Relaxed structures: MgZnO2

Biaxial strain was applied to MgZnO2 in the (10-10) plane. Positive strain is tensile. The atoms and the rest of the lattice relaxed, so that the only stress is the imposed one.

MgZnO2 (P3m1), relaxed in PBE+D3 (SIESTA):
{"group": "P3m1", "cell": {"a": 3.305, "c": 5.148}, "sites": [["Mg", "1a", 0, 0, 0.9918], ["O", "1a", 0, 0, 0.3822], ["O", "1b", "1/3", "2/3", 0.8876], ["Zn", "1b", "1/3", "2/3", 0.4991]]}

MgZnO2 (P3m1), -2% biaxial strain in the (10-10) plane, relaxed in PBE (VASP):
{"group": "Cm", "cell": {"a": 5.831, "b": 3.234, "c": 5.103, "beta": 90.05}, "sites": [["Mg", "2a", 0.1687, 0.5, 0.0086], ["O", "2a", 0.1708, 0.5, 0.6186], ["O", "2a", 0.4963, 0.5, 0.1102], ["Zn", "2a", 0.4975, 0.5, 0.502]]}

MgZnO2 (P3m1), -2% biaxial strain in the (10-10) plane, relaxed in PBE+D3 (SIESTA):
{"group": "Cm", "cell": {"a": 5.851, "b": 3.239, "c": 5.045, "beta": 90.04}, "sites": [["Mg", "2a", 0.1692, 0.5, 0.0112], ["O", "2a", 0.1708, 0.5, 0.6147], ["O", "2a", 0.4963, 0.5, 0.109], ["Zn", "2a", 0.4972, 0.5, 0.5045]]}

MgZnO2 (P3m1), -1% biaxial strain in the (10-10) plane, relaxed in PBE (VASP):
{"group": "Cm", "cell": {"a": 5.773, "b": 3.267, "c": 5.156, "beta": 90.02}, "sites": [["Mg", "2a", 0.1676, 0.5, 0.0072], ["O", "2a", 0.1688, 0.5, 0.62], ["O", "2a", 0.4981, 0.5, 0.1117], ["Zn", "2a", 0.4989, 0.5, 0.5005]]}

MgZnO2 (P3m1), -1% biaxial strain in the (10-10) plane, relaxed in PBE+D3 (SIESTA):
{"group": "Cm", "cell": {"a": 5.783, "b": 3.272, "c": 5.096, "beta": 90.05}, "sites": [["Mg", "2a", 0.1674, 0.5, 0.0095], ["O", "2a", 0.1691, 0.5, 0.6164], ["O", "2a", 0.4978, 0.5, 0.1108], ["Zn", "2a", 0.4991, 0.5, 0.5027]]}

MgZnO2 (P3m1), +1% biaxial strain in the (10-10) plane, relaxed in PBE (VASP):
{"group": "Cm", "cell": {"a": 5.66, "b": 3.333, "c": 5.26, "beta": 90.03}, "sites": [["Mg", "2a", 0.3343, 0, 0.0048], ["O", "2a", 0.3355, 0, 0.6224], ["O", "2a", 0.498, 0.5, 0.1144], ["Zn", "2a", 0.4989, 0.5, 0.4977]]}

MgZnO2 (P3m1), +1% biaxial strain in the (10-10) plane, relaxed in PBE+D3 (SIESTA):
{"group": "Cm", "cell": {"a": 5.665, "b": 3.338, "c": 5.199, "beta": 90.03}, "sites": [["Mg", "2a", 0.3343, 0, 0.0069], ["O", "2a", 0.3356, 0, 0.6191], ["O", "2a", 0.4979, 0.5, 0.1139], ["Zn", "2a", 0.4988, 0.5, 0.4995]]}

MgZnO2 (P3m1), +2% biaxial strain in the (10-10) plane, relaxed in PBE (VASP):
{"group": "Cm", "cell": {"a": 5.605, "b": 3.366, "c": 5.312, "beta": 90.05}, "sites": [["Mg", "2a", 0.3351, 0, 0.0038], ["O", "2a", 0.3377, 0, 0.6235], ["O", "2a", 0.496, 0.5, 0.1155], ["Zn", "2a", 0.4979, 0.5, 0.4965]]}

MgZnO2 (P3m1), +2% biaxial strain in the (10-10) plane, relaxed in PBE+D3 (SIESTA):
{"group": "Cm", "cell": {"a": 5.601, "b": 3.371, "c": 5.251, "beta": 90.1}, "sites": [["Mg", "2a", 0.335, 0, 0.0055], ["O", "2a", 0.3383, 0, 0.6204], ["O", "2a", 0.4954, 0.5, 0.1153], ["Zn", "2a", 0.498, 0.5, 0.4981]]}

MgZnO2 (P3m1), +2% biaxial strain in the (10-10) plane, other dimensions held, relaxed in PBE (VASP):
{"group": "Cm", "cell": {"a": 5.716, "b": 3.366, "c": 5.312, "beta": 90.0}, "sites": [["Mg", "2a", 0.1659, 0.5, 0.0048], ["O", "2a", 0.002, 0, 0.1148], ["O", "2a", 0.1646, 0.5, 0.6222], ["Zn", "2a", 0.0009, 0, 0.4976]]}

MgZnO2 (P3m1), +2% biaxial strain in the (10-10) plane, other dimensions held, relaxed in PBE+D3 (SIESTA):
{"group": "Cm", "cell": {"a": 5.724, "b": 3.371, "c": 5.251, "beta": 90.0}, "sites": [["Mg", "2a", 0.1658, 0.5, 0.0068], ["O", "2a", 0.002, 0, 0.1144], ["O", "2a", 0.1645, 0.5, 0.619], ["Zn", "2a", 0.001, 0, 0.4993]]}
